Relaxed structures: Y5Au4Al

Films of Y5Au4Al with (110) faces were cut to different thicknesses. Each has the bulk's composition, and bare surfaces. The in-plane lattice was held at the bulk's, and all atoms relaxed.

Y5Au4Al (P4/mmm), relaxed in r2SCAN+SOC (our DFT code):
{"group": "P4/mmm", "cell": {"a": 3.583, "c": 17.954}, "sites": [["Al", "1d", 0.5, 0.5, 0.5], ["Au", "2h", 0.5, 0.5, 0.0983], ["Au", "2h", 0.5, 0.5, 0.3007], ["Y", "1a", 0, 0, 0], ["Y", "2g", 0, 0, 0.1987], ["Y", "2g", 0, 0, 0.3962]]}

Y5Au4Al (P4/mmm), relaxed in LDA (SIESTA):
{"group": "P4/mmm", "cell": {"a": 3.503, "c": 17.566}, "sites": [["Al", "1d", 0.5, 0.5, 0.5], ["Au", "2h", 0.5, 0.5, 0.0986], ["Au", "2h", 0.5, 0.5, 0.2992], ["Y", "1a", 0, 0, 0], ["Y", "2g", 0, 0, 0.1984], ["Y", "2g", 0, 0, 0.3964]]}

The (110) surface of Y5Au4Al (P4/mmm), 5.0 Å film, relaxed in r2SCAN (our DFT code):
20
Lattice="17.9549 0 0 0 5.0812 0 0 0 15.5136" pbc="T T F"
Al 8.977 0 6.435
Y 7.202 2.541 6.401
Y 10.753 2.541 6.401
Y 0 2.541 6.481
Y 3.621 2.541 6.507
Y 14.334 2.541 6.507
Au 1.796 0 6.752
Au 5.466 0 6.764
Au 12.489 0 6.764
Au 16.159 0 6.752
Au 5.466 2.541 8.749
Au 12.489 2.541 8.749
Au 1.796 2.541 8.761
Au 16.159 2.541 8.761
Y 0 0 9.033
Y 3.621 0 9.006
Y 14.334 0 9.006
Y 7.202 0 9.112
Y 10.753 0 9.112
Al 8.977 2.541 9.078

The (110) surface of Y5Au4Al (P4/mmm), 5.0 Å film, relaxed in PBEsol (our DFT code):
20
Lattice="17.7887 0 0 0 5.0276 0 0 0 15.5136" pbc="T T F"
Y 7.096 2.514 6.373
Y 10.693 2.514 6.373
Y 0 2.514 6.481
Y 3.587 2.514 6.501
Y 14.202 2.514 6.501
Al 8.894 0 6.589
Au 1.781 0 6.777
Au 5.418 0 6.788
Au 12.371 0 6.788
Au 16.008 0 6.777
Au 1.781 2.514 8.737
Au 5.418 2.514 8.726
Au 12.371 2.514 8.726
Au 16.008 2.514 8.737
Al 8.894 2.514 8.925
Y 0 0 9.032
Y 3.587 0 9.013
Y 14.202 0 9.013
Y 7.096 0 9.14
Y 10.693 0 9.14

The (110) surface of Y5Au4Al (P4/mmm), 5.0 Å film, relaxed in r2SCAN+SOC (our DFT code):
20
Lattice="17.9562 0 0 0 5.0673 0 0 0 15.5136" pbc="T T F"
Y 7.156 2.534 6.385
Y 10.801 2.534 6.385
Al 8.978 0 6.536
Y 0 2.534 6.467
Y 3.601 2.534 6.499
Y 14.355 2.534 6.499
Au 1.783 0 6.77
Au 5.452 0 6.783
Au 12.504 0 6.783
Au 16.174 0 6.77
Au 1.783 2.534 8.744
Au 5.452 2.534 8.731
Au 12.504 2.534 8.731
Au 16.174 2.534 8.744
Y 0 0 9.047
Y 3.601 0 9.014
Y 14.355 0 9.014
Al 8.978 2.534 8.978
Y 7.156 0 9.128
Y 10.801 0 9.128

The (110) surface of Y5Au4Al (P4/mmm), 5.0 Å film, relaxed in LDA (SIESTA):
20
Lattice="17.5685 0 0 0 4.9532 0 0 0 15.5136" pbc="T T F"
Y 7.019 2.477 6.435
Y 10.549 2.477 6.435
Al 8.784 0 6.487
Y 0 2.477 6.478
Y 3.518 2.477 6.493
Y 14.051 2.477 6.493
Au 1.754 0 6.773
Au 5.288 0 6.784
Au 12.28 0 6.784
Au 15.814 0 6.773
Au 1.754 2.477 8.741
Au 5.288 2.477 8.73
Au 12.28 2.477 8.73
Au 15.814 2.477 8.741
Y 0 0 9.035
Y 3.518 0 9.021
Y 14.051 0 9.021
Al 8.784 2.477 9.027
Y 7.019 0 9.078
Y 10.549 0 9.078

The (110) surface of Y5Au4Al (P4/mmm), 7.5 Å film, relaxed in r2SCAN (our DFT code):
30
Lattice="17.9549 0 0 0 5.0812 0 0 0 18.0272" pbc="T T F"
Al 8.977 0 6.39
Y 7.152 2.541 6.435
Y 10.803 2.541 6.435
Y 0 2.541 6.475
Y 3.592 2.541 6.532
Y 14.363 2.541 6.532
Au 1.811 0 6.688
Au 5.439 0 6.687
Au 12.516 0 6.687
Au 16.144 0 6.688
Y 0 0 9.014
Y 3.616 0 9.014
Y 7.162 0 9.014
Y 10.793 0 9.014
Y 14.339 0 9.014
Au 1.695 2.541 9.014
Au 5.489 2.541 9.014
Al 8.977 2.541 9.014
Au 12.466 2.541 9.014
Au 16.26 2.541 9.014
Au 1.811 0 11.339
Au 5.439 0 11.34
Au 12.516 0 11.34
Au 16.144 0 11.339
Y 3.592 2.541 11.495
Y 14.363 2.541 11.495
Al 8.977 0 11.637
Y 0 2.541 11.552
Y 7.152 2.541 11.592
Y 10.803 2.541 11.592

The (110) surface of Y5Au4Al (P4/mmm), 7.5 Å film, relaxed in PBEsol (our DFT code):
30
Lattice="17.7887 0 0 0 5.0276 0 0 0 18.0272" pbc="T T F"
Al 8.894 0 6.422
Y 0 2.514 6.495
Y 7.086 2.514 6.454
Y 10.703 2.514 6.454
Y 3.566 2.514 6.55
Y 14.223 2.514 6.55
Au 1.799 0 6.717
Au 5.396 0 6.713
Au 12.393 0 6.713
Au 15.99 0 6.717
Y 0 0 9.014
Y 3.587 0 9.014
Y 7.105 0 9.014
Y 10.683 0 9.014
Y 14.202 0 9.014
Au 1.68 2.514 9.014
Au 5.448 2.514 9.014
Al 8.894 2.514 9.014
Au 12.341 2.514 9.014
Au 16.108 2.514 9.014
Au 1.799 0 11.311
Au 5.396 0 11.314
Au 12.393 0 11.314
Au 15.99 0 11.311
Y 0 2.514 11.533
Y 3.566 2.514 11.477
Y 14.223 2.514 11.477
Al 8.894 0 11.606
Y 7.086 2.514 11.573
Y 10.703 2.514 11.573

The (110) surface of Y5Au4Al (P4/mmm), 7.5 Å film, relaxed in r2SCAN+SOC (our DFT code):
30
Lattice="17.9562 0 0 0 5.0673 0 0 0 18.0272" pbc="T T F"
Al 8.978 0 6.404
Y 7.136 2.534 6.434
Y 10.82 2.534 6.434
Y 0 2.534 6.471
Y 3.583 2.534 6.543
Y 14.374 2.534 6.543
Au 1.807 0 6.694
Au 5.438 0 6.692
Au 12.518 0 6.692
Au 16.149 0 6.694
Y 0 0 9.014
Y 3.61 0 9.014
Y 7.15 0 9.014
Y 10.807 0 9.014
Y 14.346 0 9.014
Au 1.678 2.534 9.014
Au 5.495 2.534 9.014
Al 8.978 2.534 9.014
Au 12.461 2.534 9.014
Au 16.278 2.534 9.014
Au 1.807 0 11.333
Au 5.438 0 11.335
Au 12.518 0 11.335
Au 16.149 0 11.333
Y 3.583 2.534 11.484
Y 14.374 2.534 11.484
Al 8.978 0 11.623
Y 0 2.534 11.556
Y 7.136 2.534 11.594
Y 10.82 2.534 11.594

The (110) surface of Y5Au4Al (P4/mmm), 7.5 Å film, relaxed in LDA (SIESTA):
30
Lattice="17.5685 0 0 0 4.9532 0 0 0 18.0272" pbc="T T F"
Al 8.784 0 6.388
Y 0 2.477 6.522
Y 7.003 2.477 6.502
Y 10.565 2.477 6.502
Y 3.516 2.477 6.561
Y 14.053 2.477 6.561
Au 1.771 0 6.745
Au 15.798 0 6.745
Au 5.308 0 6.754
Au 12.26 0 6.754
Y 0 0 9.014
Y 3.532 0 9.014
Y 7.03 0 9.014
Y 10.539 0 9.014
Y 14.037 0 9.014
Au 1.69 2.477 9.014
Au 5.309 2.477 9.014
Al 8.784 2.477 9.014
Au 12.26 2.477 9.014
Au 15.878 2.477 9.014
Au 1.771 0 11.283
Au 5.308 0 11.273
Au 12.26 0 11.273
Au 15.798 0 11.283
Y 0 2.477 11.506
Y 3.516 2.477 11.466
Y 7.003 2.477 11.525
Y 10.565 2.477 11.525
Y 14.053 2.477 11.466
Al 8.784 0 11.639

The (110) surface of Y5Au4Al (P4/mmm), 10.1 Å film, relaxed in r2SCAN (our DFT code):
40
Lattice="17.9549 0 0 0 5.0812 0 0 0 20.5408" pbc="T T F"
Y 0 2.541 6.426
Y 7.132 2.541 6.402
Y 10.823 2.541 6.402
Al 8.977 0 6.451
Y 3.582 2.541 6.498
Y 14.373 2.541 6.498
Au 1.801 0 6.711
Au 5.415 0 6.705
Au 12.54 0 6.705
Au 16.154 0 6.711
Au 1.723 2.541 8.861
Au 5.479 2.541 8.874
Al 8.977 2.541 8.915
Au 12.476 2.541 8.874
Au 16.232 2.541 8.861
Y 0 0 9.053
Y 3.593 0 9.055
Y 7.144 0 9.054
Y 10.811 0 9.054
Y 14.362 0 9.055
Y 0 2.541 11.488
Y 3.593 2.541 11.486
Y 7.144 2.541 11.486
Y 10.811 2.541 11.486
Y 14.362 2.541 11.486
Al 8.977 0 11.626
Au 1.723 0 11.68
Au 5.479 0 11.667
Au 12.476 0 11.667
Au 16.232 0 11.68
Au 1.801 2.541 13.83
Au 5.415 2.541 13.836
Au 12.54 2.541 13.836
Au 16.154 2.541 13.83
Y 3.582 0 14.043
Y 14.373 0 14.043
Y 0 0 14.115
Y 7.132 0 14.139
Y 10.823 0 14.139
Al 8.977 2.541 14.09

The (110) surface of Y5Au4Al (P4/mmm), 10.1 Å film, relaxed in PBEsol (our DFT code):
40
Lattice="17.7887 0 0 0 5.0276 0 0 0 20.5408" pbc="T T F"
Y 0 2.514 6.447
Y 7.06 2.514 6.423
Y 10.729 2.514 6.423
Al 8.894 0 6.522
Y 3.55 2.514 6.517
Y 14.239 2.514 6.517
Au 1.786 0 6.755
Au 5.373 0 6.752
Au 12.416 0 6.752
Au 16.003 0 6.755
Au 1.711 2.514 8.853
Au 5.428 2.514 8.866
Al 8.894 2.514 8.899
Au 12.36 2.514 8.866
Au 16.078 2.514 8.853
Y 0 0 9.072
Y 3.562 0 9.072
Y 7.083 0 9.083
Y 10.706 0 9.083
Y 14.227 0 9.072
Y 0 2.514 11.469
Y 3.562 2.514 11.469
Y 7.083 2.514 11.458
Y 10.706 2.514 11.458
Y 14.227 2.514 11.469
Al 8.894 0 11.642
Au 1.711 0 11.687
Au 5.428 0 11.675
Au 12.36 0 11.675
Au 16.078 0 11.687
Au 1.786 2.514 13.786
Au 5.373 2.514 13.789
Au 12.416 2.514 13.789
Au 16.003 2.514 13.786
Y 3.55 0 14.024
Y 14.239 0 14.024
Al 8.894 2.514 14.019
Y 0 0 14.094
Y 7.06 0 14.117
Y 10.729 0 14.117

The (110) surface of Y5Au4Al (P4/mmm), 10.1 Å film, relaxed in r2SCAN+SOC (our DFT code):
40
Lattice="17.9562 0 0 0 5.0673 0 0 0 20.5408" pbc="T T F"
Y 0 2.534 6.417
Y 7.122 2.534 6.391
Y 10.834 2.534 6.391
Al 8.978 0 6.475
Y 3.581 2.534 6.498
Y 14.376 2.534 6.498
Au 1.797 0 6.725
Au 5.418 0 6.72
Au 12.538 0 6.72
Au 16.16 0 6.725
Au 1.717 2.534 8.829
Au 5.48 2.534 8.845
Au 12.476 2.534 8.845
Au 16.239 2.534 8.829
Al 8.978 2.534 8.901
Y 0 0 9.058
Y 3.589 0 9.058
Y 7.132 0 9.067
Y 10.824 0 9.067
Y 14.367 0 9.058
Y 0 2.534 11.483
Y 3.589 2.534 11.482
Y 7.132 2.534 11.474
Y 10.824 2.534 11.474
Y 14.367 2.534 11.482
Al 8.978 0 11.64
Au 1.717 0 11.712
Au 5.48 0 11.696
Au 12.476 0 11.696
Au 16.239 0 11.712
Au 1.797 2.534 13.816
Au 5.418 2.534 13.821
Au 12.538 2.534 13.821
Au 16.16 2.534 13.816
Y 3.581 0 14.043
Y 14.376 0 14.043
Y 0 0 14.124
Al 8.978 2.534 14.066
Y 7.122 0 14.15
Y 10.834 0 14.15

The (110) surface of Y5Au4Al (P4/mmm), 10.1 Å film, relaxed in LDA (SIESTA):
40
Lattice="17.5685 0 0 0 4.9532 0 0 0 20.5408" pbc="T T F"
Al 8.784 0 6.522
Y 0 2.477 6.492
Y 6.968 2.477 6.488
Y 10.601 2.477 6.488
Y 3.497 2.477 6.56
Y 14.071 2.477 6.56
Au 1.761 0 6.806
Au 5.275 0 6.811
Au 12.293 0 6.811
Au 15.807 0 6.806
Au 1.694 2.477 8.899
Au 5.321 2.477 8.923
Al 8.784 2.477 8.915
Au 12.248 2.477 8.923
Au 15.875 2.477 8.899
Y 0 0 9.096
Y 3.51 0 9.104
Y 7.001 0 9.095
Y 10.567 0 9.095
Y 14.058 0 9.104
Y 0 2.477 11.445
Y 3.51 2.477 11.437
Y 7.001 2.477 11.446
Y 10.567 2.477 11.446
Y 14.058 2.477 11.437
Au 1.694 0 11.642
Au 5.321 0 11.618
Al 8.784 0 11.625
Au 12.248 0 11.618
Au 15.875 0 11.642
Au 1.761 2.477 13.734
Au 5.275 2.477 13.73
Au 12.293 2.477 13.73
Au 15.807 2.477 13.734
Y 0 0 14.049
Y 3.497 0 13.981
Y 14.071 0 13.981
Al 8.784 2.477 14.019
Y 6.968 0 14.053
Y 10.601 0 14.053
